Crystal record: C3H9IPb (P21/m)

This crystal was built from C3H9ClSi (P21/m) by replacing Si by Sn, then replacing Cl by I, then replacing Sn by Pb.

rVV10: plane-wave DFT (our DFT code), gave the structure
HSE06+D3(BJ): hybrid DFT (VASP), at the rVV10 geometry
PET-OMAD-S+D3(BJ): machine-learned potential, relaxed for itself

Computing times, on virtual CPUs of a shared AMD EPYC server
Method | k-points | One run
rVV10 (our DFT code) | 3×3×3 | 56 s on 1 CPU
r2SCAN+D3(BJ) (GPAW) | 3×3×3 | not given
HSE06+D3(BJ) (VASP) | 2×2×2 | not given
HSE12 (VASP) | 2×2×2 | not given
HSE06+BSE (VASP) | 4×3×4 | not given
PET-OMAD-S+D3(BJ) | n/a | under 1 s on 1 CPU
One run is the wall time to compute the 28-atom cell from scratch, at fixed geometry with those k-points, plus any analysis of its bands, orbitals and charges, which differs between methods. The time of a method with +BSE in its name includes its semilocal bands and screening, but not the run whose gap it borrows.

Spin-orbit coupling is left out of the properties listed below, though the crystal holds I and Pb. The formation energy's elemental references include diamond-cubic C and the I2 molecule.

{"space_group": "P21/m (No. 11)", "abc_angstrom": [6.439, 8.159, 6.912], "angles": [90, 91.41, 90], "sites": [["H", "4f", 0.6755, 0.0336, 0.0311], ["H", "4f", 0.0776, 0.0197, 0.8561], ["H", "4f", 0.3157, 0.0806, 0.7434], ["H", "4f", 0.3118, 0.6382, 0.2908], ["H", "2e", 0.069, 0.75, 0.2881], ["C", "4f", 0.76, 0.0115, 0.1676], ["C", "2e", 0.2323, 0.75, 0.3349], ["Pb", "2e", 0.7591, 0.25, 0.3366], ["I", "2e", 0.2698, 0.25, 0.3308]]}

Method | Band gap (eV) | Formation energy (eV/atom) | Volume per atom (Å³) | Bulk modulus (GPa)
rVV10 | 2.76 | −0.129 | 12.97 | 10
HSE06+D3(BJ) | 3.90 | n/a | n/a | n/a
PET-OMAD-S+D3(BJ) | n/a | −0.093 | 11.98 | 8

In rVV10 the gap is nearly direct; the valence edge is mainly I p and C p; the conduction edge is mainly C p, C s and Pb s. Excitons were added by the Bethe-Salpeter equation (HSE06+BSE, in VASP), on PBEsol bands moved rigidly to the gap of HSE06+D3(BJ). In tests, such excitons' binding energies lay up to 35% above those of published calculations. The ions are held still. In a polar crystal their screening weakens the real binding, at times severalfold if it is well under 1 eV. The equation's k-mesh and limited bands can put its refractive index 5% off, or 10% near the absorption edge. HSE06's gap is often 1 to 3 eV too narrow in a wide-gap crystal, and about 1 eV in a thin film, which puts the excitons too low by as much, and an index up to 15% too high. In HSE06+BSE, the lowest direct exciton's binding energy is 0.87 eV, the lowest bright exciton's energy is 3.18 eV and the mean refractive index at 589 nm is 2.30. The binding energy counts from the smallest direct gap, and that exciton is dark or weak.

At 0 K, rVV10 finds it unstable, with imaginary vibration at the zone centre (down to 68i cm⁻¹).